Relaxed structures: In2GaPAs2

In In2GaPAs2, every P atom was replaced by N or Sb. Each began in the structure of In2GaPAs2, and the atoms and the lattice relaxed within its symmetry.

In2GaPAs2 (I-4m2), relaxed in r2SCAN:
{"group": "I-4m2", "cell": {"a": 4.162, "c": 17.738}, "sites": [["As", "4e", 0, 0, 0.3265], ["Ga", "2d", 0, 0.5, 0.75], ["In", "4f", 0, 0.5, 0.0837], ["P", "2a", 0, 0, 0]]}

In2GaNAs2 (I-4m2), relaxed in r2SCAN:
{"group": "I-4m2", "cell": {"a": 3.962, "c": 16.636}, "sites": [["As", "4e", 0, 0, 0.3347], ["Ga", "2d", 0, 0.5, 0.75], ["In", "4f", 0, 0.5, 0.065], ["N", "2a", 0, 0, 0]]}

In2GaNAs2 (I-4m2), relaxed in PBEsol:
{"group": "I-4m2", "cell": {"a": 3.951, "c": 16.589}, "sites": [["As", "4e", 0, 0, 0.3349], ["Ga", "2d", 0, 0.5, 0.75], ["In", "4f", 0, 0.5, 0.0647], ["N", "2a", 0, 0, 0]]}

In2GaSbAs2 (I-4m2), relaxed in r2SCAN:
{"group": "I-4m2", "cell": {"a": 4.32, "c": 18.389}, "sites": [["As", "4e", 0, 0, 0.3213], ["Ga", "2d", 0, 0.5, 0.75], ["In", "4f", 0, 0.5, 0.0951], ["Sb", "2a", 0, 0, 0]]}
